Relaxed structures: Mg3La3Ir2Au

Films of Mg3La3Ir2Au with (10-10) faces were cut to different thicknesses. Each has the bulk's composition, and bare surfaces. Indices refer to the conventional cell of the ordered crystal (P-62m). The in-plane lattice was held at the bulk's, and all atoms relaxed.

Mg3La3Ir2Au (P-62m), relaxed in PBEsol:
{"group": "P-62m", "cell": {"a": 7.552, "c": 4.094}, "sites": [["Au", "1b", 0, 0, 0.5], ["Ir", "2c", "1/3", "2/3", 0], ["La", "3g", 0, 0.4243, 0.5], ["Mg", "3f", 0, 0.755, 0]]}

The (10-10) surface of Mg3La3Ir2Au (P-62m), 6.5 Å film, relaxed in r2SCAN:
9
Lattice="7.6272 0 0 0 4.144 0 0 0 18.5526" pbc="T T F"
La 5.875 0 6.506
Ir 7.444 2.072 7.331
Mg 2.723 2.072 7.515
La 0.562 0 9.276
Au 3.771 0 9.276
Mg 5.533 2.072 9.276
Mg 2.723 2.072 11.038
Ir 7.444 2.072 11.222
La 5.875 0 12.047

The (10-10) surface of Mg3La3Ir2Au (P-62m), 6.5 Å film, relaxed in PBEsol:
9
Lattice="7.5518 0 0 0 4.0946 0 0 0 18.5526" pbc="T T F"
La 5.787 0 6.548
Ir 7.382 2.047 7.333
Mg 2.695 2.047 7.502
La 0.567 0 9.276
Au 3.74 0 9.276
Mg 5.5 2.047 9.276
Mg 2.695 2.047 11.051
Ir 7.382 2.047 11.22
La 5.787 0 12.004

The (10-10) surface of Mg3La3Ir2Au (P-62m), 13.1 Å film, relaxed in r2SCAN:
18
Lattice="7.6272 0 0 0 4.144 0 0 0 25.0929" pbc="T T F"
La 6.239 0 6.313
Mg 2.645 2.072 7.415
Ir 7.549 2.072 7.438
Mg 5.43 2.072 8.994
Au 3.715 0 9.051
La 0.478 0 9.435
Mg 2.833 2.072 10.784
Ir 0.084 2.072 11.622
La 5.349 0 11.959
La 1.536 0 13.133
Ir 3.897 2.072 13.471
Mg 6.647 2.072 14.309
La 4.291 0 15.658
Au 7.529 0 16.042
Mg 1.617 2.072 16.099
Ir 3.735 2.072 17.655
Mg 6.459 2.072 17.678
La 2.425 0 18.779

The (10-10) surface of Mg3La3Ir2Au (P-62m), 13.1 Å film, relaxed in PBEsol:
18
Lattice="7.5518 0 0 0 4.0946 0 0 0 25.0929" pbc="T T F"
La 5.947 0 6.527
Mg 2.659 2.047 7.453
Ir 7.457 2.047 7.455
Au 3.741 0 9.084
Mg 5.508 2.047 9.235
La 0.527 0 9.419
Mg 2.821 2.047 10.815
Ir 0.016 2.047 11.569
La 5.308 0 12.008
La 1.532 0 13.085
Ir 3.792 2.047 13.523
Mg 6.597 2.047 14.278
La 4.303 0 15.674
Mg 1.732 2.047 15.858
Au 7.517 0 16.009
Ir 3.681 2.047 17.638
Mg 6.435 2.047 17.64
La 2.171 0 18.566

The (10-10) surface of Mg3La3Ir2Au (P-62m), 19.6 Å film, relaxed in r2SCAN:
27
Lattice="7.6272 0 0 0 4.144 0 0 0 31.6332" pbc="T T F"
La 6.142 0 6.353
Mg 2.686 2.072 7.403
Ir 7.549 2.072 7.386
Au 3.776 0 9.046
Mg 5.515 2.072 9.077
La 0.518 0 9.373
Mg 2.869 2.072 10.747
Ir 0.038 2.072 11.512
La 5.365 0 11.985
La 1.592 0 13.027
Ir 3.809 2.072 13.596
Mg 6.655 2.072 14.203
La 4.355 0 15.817
Au 7.584 0 15.817
Mg 1.819 2.072 15.817
Mg 6.655 2.072 17.43
Ir 3.809 2.072 18.037
La 1.592 0 18.606
La 5.365 0 19.648
Ir 0.038 2.072 20.121
Mg 2.869 2.072 20.886
La 0.518 0 22.26
Au 3.776 0 22.587
Mg 5.515 2.072 22.556
Mg 2.686 2.072 24.23
Ir 7.549 2.072 24.247
La 6.142 0 25.28

The (10-10) surface of Mg3La3Ir2Au (P-62m), 19.6 Å film, relaxed in PBEsol:
27
Lattice="7.5518 0 0 0 4.0946 0 0 0 31.6332" pbc="T T F"
La 5.966 0 6.524
Mg 2.683 2.047 7.463
Ir 7.474 2.047 7.453
Au 3.769 0 9.102
Mg 5.533 2.047 9.249
La 0.547 0 9.415
Mg 2.846 2.047 10.819
Ir 0.014 2.047 11.535
La 5.315 0 12.032
La 1.567 0 13.056
Ir 3.754 2.047 13.617
Mg 6.578 2.047 14.212
La 4.312 0 15.817
Au 7.506 0 15.817
Mg 1.817 2.047 15.817
Mg 6.578 2.047 17.421
Ir 3.754 2.047 18.016
La 1.567 0 18.577
La 5.315 0 19.601
Ir 0.014 2.047 20.098
Mg 2.846 2.047 20.814
La 0.547 0 22.218
Mg 5.533 2.047 22.384
Au 3.769 0 22.531
Mg 2.683 2.047 24.17
Ir 7.474 2.047 24.18
La 5.966 0 25.11
